Relaxed structures: YSc2N3

In YSc2N3, every Sc atom was replaced by Al, Ga or In. Each began in the structure of YSc2N3, and the atoms and the lattice relaxed within its symmetry.

YAl2N3 (P-3m1), relaxed in PBE (VASP):
{"group": "P-3m1", "cell": {"a": 3.106, "c": 7.554}, "sites": [["Al", "2d", "1/3", "2/3", 0.8456], ["N", "1a", 0, 0, 0], ["N", "2d", "1/3", "2/3", 0.3025], ["Y", "1b", 0, 0, 0.5]]}

YGa2N3 (P-3m1), unstable to distortion according to a learned potential, relaxed in PBE (VASP):
{"group": "P-3m1", "cell": {"a": 3.219, "c": 7.645}, "sites": [["Ga", "2d", "1/3", "2/3", 0.8407], ["N", "1a", 0, 0, 0], ["N", "2d", "1/3", "2/3", 0.3134], ["Y", "1b", 0, 0, 0.5]]}

YIn2N3 (P-3m1), relaxed in PBE (VASP):
{"group": "P-3m1", "cell": {"a": 3.407, "c": 8.116}, "sites": [["In", "2d", "1/3", "2/3", 0.834], ["N", "1a", 0, 0, 0], ["N", "2d", "1/3", "2/3", 0.3325], ["Y", "1b", 0, 0, 0.5]]}

YAl2N3 (P-3m1), held on the lattice of YSc2N3, relaxed in PBE (VASP):
{"group": "P-3m1", "cell": {"a": 3.29, "c": 8.054}, "sites": [["Al", "2d", "1/3", "2/3", 0.8431], ["N", "1a", 0, 0, 0], ["N", "2d", "1/3", "2/3", 0.308], ["Y", "1b", 0, 0, 0.5]]}
